Relaxed structures: AlNbO4

Films of AlNbO4 with (010) faces were cut to different thicknesses. Each has the bulk's composition, and bare surfaces. Indices refer to the conventional cell of the ordered crystal (Pnc2). The in-plane lattice was held at the bulk's, and all atoms relaxed.

The (010) surface of AlNbO4 (Pnc2), 4.6 Å film, relaxed in PBEsol:
12
Lattice="5.4449 0 0 0 4.8216 0 0 0 17.4501" pbc="T T F"
O 4.282 3.793 6.31
O 2.523 1.22 6.71
Nb 3.604 4.749 7.543
Al 1.503 2.042 7.876
O 5.248 1.324 8.129
O 1.897 3.748 8.184
O 2.525 1.324 9.321
O 4.619 3.748 9.266
Al 4.225 2.042 9.574
Nb 0.882 4.749 9.907
O 5.246 1.22 10.74
O 1.559 3.793 11.14

The (010) surface of AlNbO4 (Pnc2), 6.9 Å film, relaxed in PBEsol:
18
Lattice="5.4449 0 0 0 4.8216 0 0 0 19.7504" pbc="T T F"
O 3.267 3.194 6.534
O 2.11 0.948 6.618
Nb 3.366 4.727 7.465
Al 2.109 2.284 7.823
O 2.022 3.933 8.605
O 3.487 1.558 8.711
O 0.69 1.617 8.8
O 4.794 3.963 8.796
Nb 0.709 0 9.875
Al 4.607 2.411 9.875
O 4.794 0.859 10.954
O 0.69 3.205 10.95
O 3.487 3.264 11.039
O 2.022 0.888 11.146
Al 2.109 2.537 11.927
Nb 3.366 0.095 12.286
O 2.11 3.873 13.132
O 3.267 1.628 13.216

The (010) surface of AlNbO4 (Pnc2), 9.2 Å film, relaxed in PBEsol:
24
Lattice="5.4449 0 0 0 4.8216 0 0 0 22.0507" pbc="T T F"
O 2.168 0.931 6.623
O 3.241 3.209 6.567
Nb 3.458 4.741 7.477
Al 2.084 2.278 7.811
O 2.025 3.937 8.592
O 3.429 1.575 8.748
O 0.635 1.619 8.768
O 4.783 4.011 8.841
Nb 0.895 0.026 9.89
Al 4.586 2.457 9.86
O 4.772 0.898 10.901
O 0.594 3.248 10.938
O 2.049 0.898 11.15
O 3.316 3.248 11.112
Nb 3.617 0.026 12.161
Al 1.863 2.457 12.19
O 2.061 4.011 13.21
O 0.706 1.575 13.303
O 3.358 1.619 13.283
O 4.748 3.937 13.459
Al 4.807 2.278 14.24
Nb 0.736 4.741 14.574
O 4.89 0.931 15.428
O 0.519 3.209 15.483

The (010) surface of AlNbO4 (Pnc2), 11.5 Å film, relaxed in PBEsol:
30
Lattice="5.4449 0 0 0 4.8216 0 0 0 24.351" pbc="T T F"
O 2.202 0.899 6.616
O 3.285 3.176 6.572
Nb 3.492 4.706 7.477
Al 2.088 2.231 7.811
O 2.028 3.893 8.567
O 3.412 1.532 8.773
O 0.628 1.567 8.754
O 4.786 3.981 8.852
Al 4.563 2.439 9.88
Nb 0.937 4.811 9.878
O 4.792 0.88 10.905
O 0.566 3.215 10.936
O 3.278 3.245 11.108
O 2.013 0.86 11.179
Nb 3.709 0 12.176
Al 1.825 2.411 12.176
O 3.278 1.576 13.243
O 2.013 3.961 13.172
O 0.566 1.606 13.415
O 4.792 3.941 13.446
Nb 0.937 0.011 14.473
Al 4.563 2.383 14.471
O 4.786 0.841 15.499
O 0.628 3.255 15.597
O 3.412 3.289 15.578
O 2.028 0.928 15.784
Al 2.088 2.591 16.54
Nb 3.492 0.115 16.874
O 2.202 3.923 17.735
O 3.285 1.646 17.779
